Relaxed structures: GeBiSbS4

Sheets with different numbers of (0001) layers were taken from layered GeBiSbS4, stacked as in the bulk. Each sheet stands free in vacuum, and its atoms and in-plane lattice relaxed.

A sheet of GeBiSbS4 (R3m), 1 layer, relaxed in rev-vdW-DF2 (Quantum ESPRESSO):
7
Lattice="3.922 0 0 -1.961 3.3966 0 0 0 22.7213" pbc="T T F"
S 0 0 6.486
Bi 1.961 1.132 7.997
S 0 2.264 9.934
Ge 0 0 11.455
S 1.961 1.132 12.97
Sb 0 2.264 14.805
S 0 0 16.231

A sheet of GeBiSbS4 (R3m), 2 layers, relaxed in rev-vdW-DF2 (Quantum ESPRESSO):
14
Lattice="3.9271 0 0 -1.9636 3.401 0 0 0 35.1181" pbc="T T F"
S 0 0 6.495
Bi 1.964 1.134 8.003
S 0 2.267 9.937
Ge 0 0 11.454
S 1.964 1.134 12.966
Sb 0 2.267 14.795
S 0 0 16.223
S 1.964 1.134 18.889
Bi 0 2.267 20.404
S 0 0 22.333
Ge 1.964 1.134 23.854
S 0 2.267 25.363
Sb 0 0 27.197
S 1.964 1.134 28.619
